Relaxed structures: Rb2PdF5

In Rb2PdF5, one F atom in 20 (6-fold site) was replaced by O or Br. All runs used one cell of 32 atoms, in which the atoms and the lattice relaxed.

Rb2PdF5 (P4/mmm), relaxed in PBEsol (VASP):
{"group": "P4/mmm", "cell": {"a": 6.023, "c": 4.211}, "sites": [["F", "1b", 0, 0, 0.5], ["F", "4j", 0.2298, 0.2298, 0], ["Pd", "1a", 0, 0, 0], ["Rb", "2e", 0, 0.5, 0.5]]}

O substituting for F (6-fold site) in Rb2PdF5 (P4/mmm), 1 in 20, relaxed in r2SCAN (VASP):
32
Lattice="-6.0536 -6.061 0 6.103 -6.1104 0 -0.0247 6.0857 8.2806" pbc="T T T"
F 4.713 -4.737 0.07
F 1.374 -1.393 0.093
Pd -0.002 -0.004 0.14
F -1.38 -1.381 0.259
Rb 0.07 -9.055 2.063
F 0.055 -6.051 2.063
Rb -2.952 -6.027 2.063
Rb 3.017 -6.028 2.063
Rb 0.071 -3.096 2.063
O 0.292 0.329 2.063
F -1.38 -1.381 3.867
F 1.374 -1.393 4.033
Pd -0.002 -0.004 3.986
F -1.378 -7.489 4.146
F -1.39 1.374 4.055
F 1.407 -7.486 4.184
Pd 0.012 -6.1 4.185
F -1.374 -4.703 4.19
F 1.403 -4.708 4.227
F 1.372 1.367 4.241
F -0.086 -0.098 6.063
Rb -0.019 -3.066 6.206
Rb -3.058 -0.025 6.204
Rb 3.02 -0.05 6.202
Rb -0.044 3.02 6.2
F -0.061 -6.183 6.343
F 1.397 -4.719 8.165
F 1.383 -1.4 8.222
Pd -0.013 -0.014 8.221
F -1.399 1.382 8.216
F 1.378 1.378 8.18
F -1.403 -1.403 8.26

O substituting for F (6-fold site) in Rb2PdF5 (P4/mmm), 1 in 20, relaxed in PBEsol (VASP):
32
Lattice="-6.0391 -6.0524 0 6.1135 -6.1268 0 -0.0372 6.0896 8.2494" pbc="T T T"
F 4.732 -4.753 0.087
F 1.376 -1.384 0.127
Pd 0.005 0.003 0.162
F -1.364 -1.365 0.336
Rb 0.076 -9.035 2.055
Rb -2.924 -6.022 2.055
F 0.076 -6.042 2.055
Rb 3.012 -6.031 2.055
Rb 0.081 -3.119 2.055
O 0.341 0.399 2.055
F -1.364 -1.365 3.774
Pd 0.005 0.003 3.948
F 1.376 -1.384 3.983
F -1.382 1.374 4.023
F -1.366 -7.492 4.129
F 1.412 -7.491 4.181
Pd 0.02 -6.109 4.185
F -1.36 -4.714 4.194
F 1.408 -4.722 4.243
F 1.37 1.363 4.26
F -0.117 -0.141 6.01
Rb -0.011 -3.077 6.191
Rb 3.014 -0.058 6.173
Rb -3.063 -0.021 6.186
Rb -0.048 3.013 6.169
F -0.08 -6.231 6.349
F 1.408 -4.726 8.1
F 1.371 1.368 8.117
F -1.403 -1.403 8.231
F 1.375 -1.402 8.178
Pd -0.017 -0.019 8.175
F -1.397 1.375 8.166

Br substituting for F (6-fold site) in Rb2PdF5 (P4/mmm), 1 in 20, relaxed in r2SCAN (VASP):
{"group": "I4/mmm", "cell": {"a": 8.737, "c": 17.642}, "sites": [["Br", "2a", 0, 0, 0], ["F", "2b", 0, 0, 0.5], ["F", "4e", 0, 0, 0.2605], ["F", "16n", 0, 0.2249, 0.1393], ["F", "16n", 0, 0.2251, 0.3815], ["Pd", "4e", 0, 0, 0.1389], ["Pd", "4e", 0, 0, 0.3804], ["Rb", "8f", 0.25, 0.25, 0.25], ["Rb", "8h", 0.2349, 0.2349, 0.5]]}

Br substituting for F (6-fold site) in Rb2PdF5 (P4/mmm), 1 in 20, relaxed in PBEsol (VASP):
{"group": "I4/mmm", "cell": {"a": 8.714, "c": 17.598}, "sites": [["Br", "2a", 0, 0, 0], ["F", "2b", 0, 0, 0.5], ["F", "4e", 0, 0, 0.2607], ["F", "16n", 0, 0.2247, 0.1398], ["F", "16n", 0, 0.2249, 0.382], ["Pd", "4e", 0, 0, 0.1391], ["Pd", "4e", 0, 0, 0.3806], ["Rb", "8f", 0.25, 0.25, 0.25], ["Rb", "8h", 0.2347, 0.2347, 0.5]]}
